Relaxed structures: Ta5TiC6

Biaxial strain was applied to Ta5TiC6 in the (001) plane. Positive strain is tensile. Indices refer to the conventional cell of the ordered crystal (C2/m). On the cubic axes of the simpler crystal in which Ti and Ta aren't told apart, (001) is of the type {331}. The atoms and the rest of the lattice relaxed, so that the only stress is the imposed one.

Ta5TiC6 (C2/m), -2.4% biaxial strain in the (001) plane, relaxed in PBEsol (VASP):
{"group": "C2/m", "cell": {"a": 13.295, "b": 3.054, "c": 6.341, "beta": 102.54}, "sites": [["C", "4i", 0.0001, 0, 0.246], ["C", "4i", 0.1649, 0.5, 0.0822], ["C", "4i", 0.1667, 0.5, 0.5836], ["Ta", "2d", 0, 0.5, 0.5], ["Ta", "4i", 0.1648, 0, 0.836], ["Ta", "4i", 0.1654, 0, 0.3293], ["Ti", "2b", 0, 0.5, 0]]}

Ta5TiC6 (C2/m), -1.2% biaxial strain in the (001) plane, relaxed in PBEsol (VASP):
{"group": "C2/m", "cell": {"a": 13.458, "b": 3.091, "c": 6.297, "beta": 102.91}, "sites": [["C", "4i", 0.0001, 0, 0.2464], ["C", "4i", 0.1653, 0.5, 0.0824], ["C", "4i", 0.1667, 0.5, 0.5835], ["Ta", "2d", 0, 0.5, 0.5], ["Ta", "4i", 0.1646, 0, 0.8352], ["Ta", "4i", 0.1652, 0, 0.3297], ["Ti", "2b", 0, 0.5, 0]]}

Ta5TiC6 (C2/m), +1.2% biaxial strain in the (001) plane, relaxed in PBEsol (VASP):
{"group": "C2/m", "cell": {"a": 13.785, "b": 3.167, "c": 6.217, "beta": 103.63}, "sites": [["C", "4i", 0.0002, 0, 0.2469], ["C", "4i", 0.166, 0.5, 0.083], ["C", "4i", 0.1669, 0.5, 0.5836], ["Ta", "2d", 0, 0.5, 0.5], ["Ta", "4i", 0.1639, 0, 0.834], ["Ta", "4i", 0.1645, 0, 0.3302], ["Ti", "2b", 0, 0.5, 0]]}

Ta5TiC6 (C2/m), +2.4% biaxial strain in the (001) plane, relaxed in PBEsol (VASP):
{"group": "C2/m", "cell": {"a": 13.949, "b": 3.204, "c": 6.179, "beta": 103.96}, "sites": [["C", "4i", 0.0002, 0, 0.2469], ["C", "4i", 0.1665, 0.5, 0.0833], ["C", "4i", 0.1671, 0.5, 0.5838], ["Ta", "2d", 0, 0.5, 0.5], ["Ta", "4i", 0.163, 0, 0.8331], ["Ta", "4i", 0.1635, 0, 0.3302], ["Ti", "2b", 0, 0.5, 0]]}

Ta5TiC6 (C2/m), +2.4% biaxial strain in the (001) plane, other dimensions held, relaxed in PBEsol (VASP):
{"group": "C2/m", "cell": {"a": 13.949, "b": 3.204, "c": 6.264, "beta": 103.58}, "sites": [["C", "4i", 0.0002, 0, 0.2477], ["C", "4i", 0.1664, 0.5, 0.0832], ["C", "4i", 0.1669, 0.5, 0.5837], ["Ta", "2d", 0, 0.5, 0.5], ["Ta", "4i", 0.1632, 0, 0.8336], ["Ta", "4i", 0.1638, 0, 0.3299], ["Ti", "2b", 0, 0.5, 0]]}
